Relaxed structures: SrCO3

In SrCO3, every Sr atom was replaced by Ca or Ba. Each began in the structure of SrCO3, and the atoms and the lattice relaxed within its symmetry.

SrCO3 (R32), relaxed in MS-PBEl (VASP):
{"group": "R32", "cell": {"a": 5.223, "c": 9.63}, "sites": [["C", "3b", 0, 0, 0.5], ["O", "9e", 0, 0.7513, 0.5], ["Sr", "3a", 0, 0, 0]]}

SrCO3 (R32), relaxed in LDA (SIESTA):
{"group": "R32", "cell": {"a": 5.07, "c": 9.217}, "sites": [["C", "3b", 0, 0, 0.5], ["O", "9e", 0, 0.7444, 0.5], ["Sr", "3a", 0, 0, 0]]}

CaCO3 (R32), relaxed in MS-PBEl (VASP):
{"group": "R32", "cell": {"a": 5.013, "c": 9.031}, "sites": [["C", "3b", 0, 0, 0.5], ["Ca", "3a", 0, 0, 0], ["O", "9e", 0, 0.7412, 0.5]]}

CaCO3 (R32), relaxed in LDA (SIESTA):
{"group": "R32", "cell": {"a": 4.861, "c": 8.633}, "sites": [["C", "3b", 0, 0, 0.5], ["Ca", "3a", 0, 0, 0], ["O", "9e", 0, 0.7338, 0.5]]}

BaCO3 (R32), unstable to distortion according to a learned potential, relaxed in MS-PBEl (VASP):
{"group": "R32", "cell": {"a": 5.431, "c": 10.327}, "sites": [["Ba", "3a", 0, 0, 0], ["C", "3b", 0, 0, 0.5], ["O", "9e", 0, 0.7606, 0.5]]}

BaCO3 (R32), unstable to distortion according to a learned potential, relaxed in LDA (SIESTA):
{"group": "R32", "cell": {"a": 5.277, "c": 9.876}, "sites": [["Ba", "3a", 0, 0, 0], ["C", "3b", 0, 0, 0.5], ["O", "9e", 0, 0.7542, 0.5]]}

BaCO3 (R32), held on the lattice of SrCO3, relaxed in HSE06 (VASP):
{"group": "R32", "cell": {"a": 5.165, "c": 9.493}, "sites": [["Ba", "3a", 0, 0, 0], ["C", "3b", 0, 0, 0.5], ["O", "9e", 0, 0.7531, 0.5]]}

BaCO3 (R32), held on the lattice of SrCO3, relaxed in PBEsol (Quantum ESPRESSO):
{"group": "R32", "cell": {"a": 5.133, "c": 9.388}, "sites": [["Ba", "3a", 0, 0, 0], ["C", "3b", 0, 0, 0.5], ["O", "9e", 0, 0.7507, 0.5]]}

BaCO3 (R32), held on the lattice of SrCO3, relaxed in r2SCAN (VASP):
{"group": "R32", "cell": {"a": 5.158, "c": 9.466}, "sites": [["Ba", "3a", 0, 0, 0], ["C", "3b", 0, 0, 0.5], ["O", "9e", 0, 0.7518, 0.5]]}

BaCO3 (R32), held on the lattice of SrCO3, relaxed in MS-PBEl (VASP):
{"group": "R32", "cell": {"a": 5.223, "c": 9.63}, "sites": [["Ba", "3a", 0, 0, 0], ["C", "3b", 0, 0, 0.5], ["O", "9e", 0, 0.7533, 0.5]]}

BaCO3 (R32), held on the lattice of SrCO3, relaxed in LDA (SIESTA):
{"group": "R32", "cell": {"a": 5.07, "c": 9.217}, "sites": [["Ba", "3a", 0, 0, 0], ["C", "3b", 0, 0, 0.5], ["O", "9e", 0, 0.7473, 0.5]]}
